Crystal record: Cs2CrV4O13 (Cm)

The starting structure is that of Cs2V5O13 (I4mm), with the V on one of its sites replaced by Cr.

Method
VASP relaxed the atoms and the lattice in PBE+U, with PBE PAW potentials (O, V_pv, Cr_pv, Cs_sv), a 520 eV cutoff, Gaussian smearing of 0.05 eV, U = 3.25 eV on V d, U = 3.7 eV on Cr d and 4×4×4 k-points along the computed cell's own vectors. r2SCAN was run once at that geometry, with no U, from the same starting spins. Its potential for Cr has the 3p shell in the core. The spins are collinear and spin–orbit coupling is left out, so no moment has an orbital part. An atom's moment is the part within a sphere round it, so the atoms' moments needn't add up to the cell's. In a test, such moments on V to Ni lay typically 0.2 to 0.4 μB from measured ordered moments.

Computing times, on virtual CPUs of a shared Intel Xeon server
Method | k-points | Work | Runs | Total CPU time
PBE+U (VASP) | 4×4×4 | 1 cell of 20 atoms, relaxed | 17 | 15 h
r2SCAN (VASP) | 4×4×4 | 1 cell of 20 atoms, fixed geometry | 1 | 3.9 h
A total includes any relaxation, mostly from another method's geometry, and further runs for band edges, spin states, other properties or references, whose cells and meshes can differ.

The relaxed crystal lies within 0.1 Å of the higher symmetry Fmm2. In a test of crystals so near a higher symmetry, about one in twenty had stopped over 1 meV per atom short of its minimum. The PBE+U formation energy is against the pure elements, each relaxed by the same method but with no U on V or Cr. It includes the fitted corrections of Wang et al. (2021) that the Materials Project uses: −0.687 eV for each O, −1.700 eV for each V and −1.999 eV for each Cr. In a test on known compounds, such values lay typically 0.05 eV per atom from measured enthalpies, and over 0.18 in one case of ten. It doesn't show whether the crystal is stable against other compounds.

Structure
The crystal is monoclinic (Cm). Its 20-atom cell in JSON:
{"lattice_angstrom": [[-3.9911, 3.9912, 6.2013], [4.0057, -4.0057, 6.2202], [3.976, 3.9906, -6.2108]], "species": ["O", "O", "O", "O", "O", "O", "O", "O", "O", "O", "O", "O", "O", "V", "V", "V", "V", "Cr", "Cs", "Cs"], "fractional": [[0.7106, 0.9737, 0.7335], [0.2391, 0.9781, 0.2649], [0.9762, 0.2394, 0.2649], [0.8592, 0.8601, 0.4647], [0.2111, 0.5654, 0.9992], [0.5743, 0.5752, 0.3226], [0.3937, 0.3946, 0.5337], [0.3958, 0.8206, 0.9992], [0.2509, 0.2518, 0.6758], [0.562, 0.2105, 0.9992], [0.8173, 0.3952, 0.9992], [0.9734, 0.7124, 0.7335], [0.2323, 0.2387, 0.9992], [0.7671, 0.2114, 0.9992], [0.7816, 0.7826, 0.5593], [0.2117, 0.7697, 0.9992], [0.2215, 0.2225, 0.4391], [0.3676, 0.3688, 0.9992], [0.2447, 0.7443, 0.4967], [0.7472, 0.2467, 0.5017]]}

Spin moments in μB, in the same order of atoms:
PBE+U: 0.00 0.00 0.00 −0.01 −0.01 −0.03 −0.01 0.00 −0.03 −0.01 0.00 0.00 −0.10 0.03 0.04 0.03 0.04 2.03 0.00 0.00
r2SCAN: 0.00 0.00 0.00 −0.01 −0.01 −0.03 −0.01 0.00 −0.03 −0.01 0.00 0.00 −0.06 0.05 0.05 0.04 0.05 1.86 0.00 0.00

Results
Net spin moment of the 20-atom cell: PBE+U gives 2.00 μB, r2SCAN gives 1.99 μB
Formation energy: PBE+U gives −2.314 eV/atom
Volume: PBE+U gives 19.78 Å³ per atom

In PBE+U the state given has parallel spins, and a gap at the computed k-points. Its spins started with sizes of 3 μB on V and 4 μB on Cr. The crystal was relaxed from a start with parallel spins. No other order was tried, so the true one is left open. While the symmetry was kept, the lowest of these states had partly filled d levels and no gap. So it was relaxed again with no symmetry, which lets the d orbitals fill otherwise. That lowered it by 15 meV per atom, and gave the structure and values here. The orders weren't compared again. Any distortions of under 0.02 Å were then averaged out. The crystal started in the space group I4mm and ended in Cm. That change may belong to this one state at 0 K, and need not be seen in a sample.